Relaxed structures: Ga3AlNP3

In Ga3AlNP3, a fraction x of the Ga atoms was replaced by In. Every composition used one cell of 16 atoms with 6 of these sites, and the atoms and the lattice relaxed.

Ga3AlNP3 (Cm), relaxed in r2SCAN (VASP):
{"group": "Cm", "cell": {"a": 6.42, "b": 3.709, "c": 12.32, "beta": 100.02}, "sites": [["Al", "2a", 0.4978, 0.5, 0.9931], ["Ga", "2a", 0.0075, 0.5, 0.5235], ["Ga", "2a", 0.2431, 0, 0.7286], ["Ga", "2a", 0.2528, 0.5, 0.2587], ["N", "2a", 0.0616, 0.5, 0.6848], ["P", "2a", 0.0625, 0, 0.1874], ["P", "2a", 0.3076, 0, 0.9224], ["P", "2a", 0.317, 0.5, 0.4516]]}

Ga3AlNP3 (Cm), relaxed in PBEsol (VASP):
{"group": "Cm", "cell": {"a": 6.403, "b": 3.7, "c": 12.32, "beta": 99.99}, "sites": [["Al", "2a", 0.4977, 0.5, 0.9934], ["Ga", "2a", 0.008, 0.5, 0.524], ["Ga", "2a", 0.2428, 0, 0.7278], ["Ga", "2a", 0.253, 0.5, 0.2593], ["N", "2a", 0.0615, 0.5, 0.6847], ["P", "2a", 0.0626, 0, 0.1878], ["P", "2a", 0.3072, 0, 0.9215], ["P", "2a", 0.3173, 0.5, 0.4516]]}

InGa5Al2N2P6 (Cm), relaxed in PBEsol (VASP):
{"group": "Cm", "cell": {"a": 24.662, "b": 3.724, "c": 6.498, "beta": 95.14}, "sites": [["Al", "2a", 0.0043, 0.5, 0.5043], ["Al", "2a", 0.0068, 0, 0.0007], ["Ga", "2a", 0.1348, 0, 0.3796], ["Ga", "2a", 0.1368, 0.5, 0.8723], ["Ga", "2a", 0.235, 0.5, 0.2509], ["Ga", "2a", 0.2373, 0, 0.7411], ["Ga", "2a", 0.3707, 0.5, 0.6246], ["In", "2a", 0.3685, 0, 0.1245], ["N", "2a", 0.1559, 0.5, 0.2265], ["N", "2a", 0.1578, 0, 0.7135], ["P", "2a", 0.0386, 0, 0.3474], ["P", "2a", 0.0415, 0.5, 0.8457], ["P", "2a", 0.2674, 0, 0.0889], ["P", "2a", 0.2748, 0.5, 0.5912], ["P", "2a", 0.4082, 0, 0.4839], ["P", "2a", 0.4115, 0.5, 0.955]]}

In2GaAlNP3 (Cm), relaxed in r2SCAN (VASP):
{"group": "Cm", "cell": {"a": 6.679, "b": 3.858, "c": 12.832, "beta": 100.01}, "sites": [["Al", "2a", 0.497, 0.5, 0.9913], ["Ga", "2a", 0.0083, 0.5, 0.5248], ["In", "2a", 0.2423, 0, 0.7269], ["In", "2a", 0.2534, 0.5, 0.2605], ["N", "2a", 0.0597, 0.5, 0.6791], ["P", "2a", 0.059, 0, 0.177], ["P", "2a", 0.3098, 0, 0.9295], ["P", "2a", 0.3204, 0.5, 0.4609]]}

In2GaAlNP3 (Cm), relaxed in PBEsol (VASP):
{"group": "Cm", "cell": {"a": 6.658, "b": 3.846, "c": 12.811, "beta": 99.99}, "sites": [["Al", "2a", 0.0031, 0, 0.0088], ["Ga", "2a", 0.4915, 0, 0.475], ["In", "2a", 0.2463, 0, 0.7388], ["In", "2a", 0.2578, 0.5, 0.2735], ["N", "2a", 0.4403, 0, 0.3209], ["P", "2a", 0.1795, 0, 0.539], ["P", "2a", 0.1905, 0.5, 0.0713], ["P", "2a", 0.4409, 0.5, 0.8227]]}

In5GaAl2N2P6 (Cm), relaxed in PBEsol (VASP):
{"group": "Cm", "cell": {"a": 25.585, "b": 3.879, "c": 6.743, "beta": 95.12}, "sites": [["Al", "2a", 0.0028, 0, 0.002], ["Al", "2a", 0.006, 0.5, 0.5013], ["Ga", "2a", 0.2364, 0.5, 0.245], ["In", "2a", 0.1337, 0.5, 0.8786], ["In", "2a", 0.1356, 0, 0.378], ["In", "2a", 0.2394, 0, 0.748], ["In", "2a", 0.3701, 0, 0.1277], ["In", "2a", 0.3731, 0.5, 0.6208], ["N", "2a", 0.1545, 0, 0.7184], ["N", "2a", 0.1601, 0.5, 0.2202], ["P", "2a", 0.0333, 0.5, 0.8467], ["P", "2a", 0.0353, 0, 0.3427], ["P", "2a", 0.2711, 0, 0.1079], ["P", "2a", 0.2747, 0.5, 0.5724], ["P", "2a", 0.4101, 0.5, 0.9713], ["P", "2a", 0.4139, 0, 0.4691]]}

In3AlNP3 (Cm), relaxed in r2SCAN (VASP):
{"group": "Cm", "cell": {"a": 6.819, "b": 3.939, "c": 13.132, "beta": 99.98}, "sites": [["Al", "2a", 0.0028, 0, 0.0082], ["In", "2a", 0.2497, 0, 0.7489], ["In", "2a", 0.2545, 0.5, 0.2638], ["In", "2a", 0.492, 0, 0.476], ["N", "2a", 0.436, 0, 0.3081], ["P", "2a", 0.1844, 0, 0.5536], ["P", "2a", 0.1885, 0.5, 0.0653], ["P", "2a", 0.4421, 0.5, 0.8262]]}

In3AlNP3 (Cm), relaxed in PBEsol (VASP):
{"group": "Cm", "cell": {"a": 6.791, "b": 3.924, "c": 13.111, "beta": 99.96}, "sites": [["Al", "2a", 0.497, 0.5, 0.9916], ["In", "2a", 0.0082, 0.5, 0.5247], ["In", "2a", 0.2454, 0, 0.7357], ["In", "2a", 0.2505, 0.5, 0.2516], ["N", "2a", 0.0642, 0.5, 0.6922], ["P", "2a", 0.058, 0, 0.1739], ["P", "2a", 0.3113, 0, 0.9341], ["P", "2a", 0.3155, 0.5, 0.4462]]}
